Relaxed structures: Co3Pt2Pd2Ni

In Co3Pt2Pd2Ni, one Pd atom in 8 was replaced by Cu or In. All runs used one cell of 32 atoms, in which the atoms and the lattice relaxed.

Co3Pt2Pd2Ni (P-4m2), spin-polarized, relaxed in r2SCAN+rVV10:
{"group": "P-4m2", "cell": {"a": 3.808, "c": 7.2}, "sites": [["Co", "1b", 0.5, 0.5, 0], ["Co", "1c", 0.5, 0.5, 0.5], ["Co", "1d", 0, 0, 0.5], ["Ni", "1a", 0, 0, 0], ["Pd", "2g", 0, 0.5, 0.248], ["Pt", "2g", 0, 0.5, 0.7515]]}

Cu substituting for Pd in Co3Pt2Pd2Ni (P-4m2), 1 in 8, spin-polarized, relaxed in PBEsol:
32
Lattice="7.4897 0 0 0 -7.4851 0 -3.7449 3.7425 -7.2418" pbc="T T T"
Ni 0 -3.706 -7.238
Ni 3.745 -3.746 -7.231
Co -1.863 -1.871 -7.229
Co 1.863 -1.871 -7.229
Ni 0 -0.037 -7.238
Ni 3.745 0.003 -7.231
Co -1.91 1.871 -7.24
Co 1.91 1.871 -7.24
Cu 3.745 -1.871 -5.471
Pd 0 1.871 -5.474
Pt -1.897 -3.716 -5.431
Pt 1.897 -3.716 -5.431
Pd 0 -1.871 -5.378
Pt -1.897 -0.027 -5.431
Pt 1.897 -0.027 -5.431
Pd 3.745 1.871 -5.385
Co 0 -3.792 -3.623
Co 3.745 -3.678 -3.63
Co 1.948 -1.871 -3.633
Co 5.542 -1.871 -3.633
Co 3.745 -0.064 -3.63
Co 0 0.05 -3.623
Co -1.826 1.871 -3.624
Co 1.826 1.871 -3.624
Pt 3.745 -5.614 -1.854
Pt 0 -1.871 -1.863
Pt 0 -5.614 -1.774
Pd 1.871 -3.743 -1.814
Pd 5.619 -3.743 -1.814
Pt 3.745 -1.871 -1.758
Pd 1.871 0 -1.814
Pd 5.619 0 -1.814

Cu substituting for Pd in Co3Pt2Pd2Ni (P-4m2), 1 in 8, spin-polarized, relaxed in r2SCAN+rVV10:
32
Lattice="7.6462 0 0 0 -7.4476 0 -3.8231 3.7238 -7.2944" pbc="T T T"
Co -1.879 -1.862 -7.281
Co 1.879 -1.862 -7.281
Ni 3.823 0.009 -7.279
Co -1.985 1.862 -7.291
Co 1.985 1.862 -7.291
Ni 3.823 3.715 -7.279
Pd 0 1.862 -5.56
Pt -1.937 -3.699 -5.468
Pt 1.937 -3.699 -5.468
Cu 3.823 -1.862 -5.533
Pt -1.937 -0.025 -5.468
Pt 1.937 -0.025 -5.468
Pd 0 -1.862 -5.391
Pd 3.823 1.862 -5.41
Co 3.823 -3.636 -3.654
Co 2.015 -1.862 -3.655
Co 5.632 -1.862 -3.655
Co 3.823 -0.088 -3.654
Co -1.842 1.862 -3.661
Co 1.842 1.862 -3.661
Co 0 -3.793 -3.644
Co 0 0.069 -3.644
Pt 3.823 -5.586 -1.909
Pt 0 -1.862 -1.91
Pt 0 -5.586 -1.761
Pd 1.911 -3.724 -1.823
Pd 5.735 -3.724 -1.823
Pd 1.911 0.001 -1.823
Pd 5.735 0.001 -1.823
Pt 3.823 -1.862 -1.727
Ni 3.823 -7.375 -0.002
Ni 3.823 -3.796 -0.002

In substituting for Pd in Co3Pt2Pd2Ni (P-4m2), 1 in 8, spin-polarized, relaxed in r2SCAN:
32
Lattice="7.6998 0 0 0 -7.6811 0 -3.8499 3.8406 -7.2356" pbc="T T T"
Pd 0 -1.92 -5.497
Pd 3.85 1.92 -5.508
Pt -1.903 -3.859 -5.447
Pt 1.903 -3.859 -5.447
Pt -1.903 0.019 -5.447
Pt 1.903 0.019 -5.447
Pd 0 1.92 -5.403
In 3.85 -1.92 -5.343
Co 1.97 -5.761 -3.609
Co 5.73 -5.761 -3.609
Co 3.85 -3.992 -3.59
Co 0 -3.792 -3.601
Co -1.773 -1.92 -3.583
Co 1.773 -1.92 -3.583
Co 0 -0.048 -3.601
Co 3.85 0.151 -3.59
Pt 3.85 -1.92 -1.895
Pt 0 -5.761 -1.829
Pd 1.921 -3.843 -1.794
Pd 5.779 -3.843 -1.794
Pd 1.921 0.003 -1.794
Pd 5.779 0.003 -1.794
Pt 3.85 -5.761 -1.747
Pt 0 -1.92 -1.727
Ni 0 -7.655 -0.011
Co 1.931 -5.761 -0.014
Co 5.769 -5.761 -0.014
Ni 0 -3.867 -0.011
Ni 3.85 -3.799 -0.022
Co 1.973 -1.92 -0.027
Co 5.727 -1.92 -0.027
Ni 3.85 -0.041 -0.022

In substituting for Pd in Co3Pt2Pd2Ni (P-4m2), 1 in 8, spin-polarized, relaxed in PBEsol:
32
Lattice="7.5517 0 0 0 -7.5548 0 -3.7758 3.7774 -7.2471" pbc="T T T"
Pd 0 -1.889 -5.499
Pd 3.776 1.889 -5.504
Pt -1.867 -3.795 -5.44
Pt 1.867 -3.795 -5.44
In 3.776 -1.889 -5.35
Pt -1.867 0.017 -5.44
Pt 1.867 0.017 -5.44
Pd 0 1.889 -5.356
Co 1.954 -5.666 -3.617
Co 5.597 -5.666 -3.617
Co 3.776 -3.923 -3.596
Co 0 -3.705 -3.614
Co -1.752 -1.889 -3.59
Co 1.752 -1.889 -3.59
Co 0 -0.073 -3.614
Co 3.776 0.146 -3.596
Pt 0 -5.666 -1.867
Pt 3.776 -1.889 -1.918
Pd 1.889 -3.778 -1.817
Pd 5.663 -3.778 -1.817
Pd 1.889 0 -1.817
Pd 5.663 0 -1.817
Pt 3.776 -5.666 -1.74
Pt 0 -1.889 -1.734
Ni 0 -7.519 -0.018
Co 1.883 -5.666 -0.023
Co 5.668 -5.666 -0.023
Ni 0 -3.813 -0.018
Ni 3.776 -3.717 -0.012
Co 1.939 -1.889 -0.015
Co 5.612 -1.889 -0.015
Ni 3.776 -0.06 -0.012

In substituting for Pd in Co3Pt2Pd2Ni (P-4m2), 1 in 8, spin-polarized, relaxed in r2SCAN+rVV10:
32
Lattice="7.6622 0 0 0 -7.647 0 -3.8311 3.8235 -7.2099" pbc="T T T"
Pd 0 -1.912 -5.474
Pd 3.831 1.912 -5.484
Pt -1.894 -3.842 -5.428
Pt 1.894 -3.842 -5.428
Pt -1.894 0.019 -5.428
Pt 1.894 0.019 -5.428
Pd 0 1.912 -5.377
In 3.831 -1.912 -5.329
Co 1.962 -5.735 -3.596
Co 5.7 -5.735 -3.596
Co 3.831 -3.966 -3.576
Co 0 -3.773 -3.589
Co -1.772 -1.912 -3.57
Co 1.772 -1.912 -3.57
Co 0 -0.05 -3.589
Co 3.831 0.143 -3.576
Pt 3.831 -1.912 -1.892
Pt 0 -5.735 -1.827
Pd 1.913 -3.825 -1.787
Pd 5.75 -3.825 -1.787
Pd 1.913 0.002 -1.787
Pd 5.75 0.002 -1.787
Pt 3.831 -5.735 -1.744
Pt 0 -1.912 -1.723
Ni 0 -7.621 -0.011
Co 1.922 -5.735 -0.015
Co 5.74 -5.735 -0.015
Ni 0 -3.85 -0.011
Ni 3.831 -3.783 -0.021
Co 1.962 -1.912 -0.025
Co 5.7 -1.912 -0.025
Ni 3.831 -0.04 -0.021
